Nb5CrN6 (P-6m2)

Nb5CrN6 was built from Nb5MoN6 (P-6m2; itself made from NbN by substitution) by replacing Mo by Cr.

Method
Structure relaxed by LDA in the program VASP. Relaxed separately: the machine-learned potential PET-OMat-S.

Computing times, on virtual CPUs of a shared server
Method | k-points | One run
LDA (VASP) | 12×12×2 | 4.4 min on 4 CPUs
PET-OMat-S | n/a | under 1 s on 1 CPU
One run is the wall time to compute the 12-atom cell from scratch, at fixed geometry with those k-points, plus any analysis of its bands, orbitals and charges, which differs between methods.

A machine-learned potential finds that this structure, once disturbed, distorts and gains at least 56 meV per atom. The density of states is a broadened average over interpolated bands, and can be 20% or more from the value at the Fermi level itself. The spins were started parallel, and another order may lie lower.

Structure
data_Nb5CrN6
_symmetry_space_group_name_H-M 'P-6m2'
_symmetry_Int_Tables_number 187
_cell_length_a 2.923
_cell_length_b 2.923
_cell_length_c 16.069
_cell_angle_alpha 90
_cell_angle_beta 90
_cell_angle_gamma 120
loop_
_atom_site_label
_atom_site_fract_x
_atom_site_fract_y
_atom_site_fract_z
N1 0 0 0.0748
N2 0 0 0.244
N3 0 0 0.4145
Nb1 0.3333 0.6667 0.1579
Nb2 0.6667 0.3333 0.3291
Nb3 0.3333 0.6667 0.5
Cr1 0.6667 0.3333 0

Properties
Property | LDA | PET-OMat-S
Formation energy (eV/atom) | −1.382 | −0.920
Spin moment per atom (μB) | 0.09 | n/a
Volume per atom (Å³) | 9.91 | 10.61
Density of states within 0.4 eV of E_F (states/eV per atom) | 0.35 | n/a

It has no band gap in LDA, and the states at the Fermi level are mainly Cr d and Nb d.

Stability
At 0 K, PET-OMat-S finds it unstable, with imaginary vibration at the zone centre (down to 94i cm⁻¹).